Relaxed structures: NbMoS4

The amount of Sb in NbMoS4 was varied, by putting it in place of one S atom (next to 3 Nb) in cells of 54, 24 and 6 atoms. In each cell the atoms and the lattice relaxed.

Sb substituting for S (next to 3 Nb) in NbMoS4 (P-6m2), 2.78% Sb, relaxed in rVV10:
{"group": "P3m1", "cell": {"a": 9.839, "c": 12.581}, "sites": [["Mo", "1a", 0, 0, 0.9969], ["Mo", "1b", "1/3", "2/3", 0.9957], ["Mo", "1c", "2/3", "1/3", 0.9973], ["Mo", "6e", 0.3327, 0.0004, 0.9964], ["Nb", "3d", 0.1111, 0.2223, 0.5039], ["Nb", "3d", 0.1155, 0.5578, 0.5145], ["Nb", "3d", 0.442, 0.221, 0.5009], ["S", "1a", 0, 0, 0.3752], ["S", "1a", 0, 0, 0.6311], ["S", "1b", "1/3", "2/3", 0.6427], ["S", "1c", "2/3", "1/3", 0.3744], ["S", "1c", "2/3", "1/3", 0.6265], ["S", "3d", 0.11, 0.555, 0.1187], ["S", "3d", 0.1105, 0.5553, 0.8727], ["S", "3d", 0.1108, 0.2217, 0.1209], ["S", "3d", 0.1109, 0.2218, 0.8728], ["S", "3d", 0.4441, 0.222, 0.121], ["S", "3d", 0.4448, 0.2224, 0.873], ["S", "6e", 0.0083, 0.3405, 0.377], ["S", "6e", 0.3342, 0.0027, 0.6332], ["Sb", "1b", "1/3", "2/3", 0.3256]]}

Sb substituting for S (next to 3 Nb) in NbMoS4 (P-6m2), 6.25% Sb, relaxed in rVV10:
{"group": "P3m1", "cell": {"a": 6.536, "c": 12.819}, "sites": [["Mo", "1b", "1/3", "2/3", 0.9935], ["Mo", "3d", 0.3326, 0.1663, 0.9929], ["Nb", "1a", 0, 0, 0.5093], ["Nb", "3d", 0.0062, 0.5031, 0.5145], ["S", "1a", 0, 0, 0.1156], ["S", "1a", 0, 0, 0.8713], ["S", "1b", "1/3", "2/3", 0.6398], ["S", "3d", 0.0004, 0.5002, 0.8715], ["S", "3d", 0.3307, 0.1654, 0.3831], ["S", "3d", 0.3366, 0.1683, 0.6361], ["S", "3d", 0.5008, 0.0016, 0.1147], ["Sb", "1b", "1/3", "2/3", 0.3323]]}

Sb substituting for S (next to 3 Nb) in NbMoS4 (P-6m2), 25% Sb, relaxed in rVV10:
6
Lattice="3.2457 0 0 -1.6228 2.8109 0 0 0 13.4775" pbc="T T T"
S 0 1.874 1.414
Sb 0 0 4.761
Nb 0 1.874 7.16
S 0 0 8.755
S 0 1.874 11.757
Mo 0 0 13.323
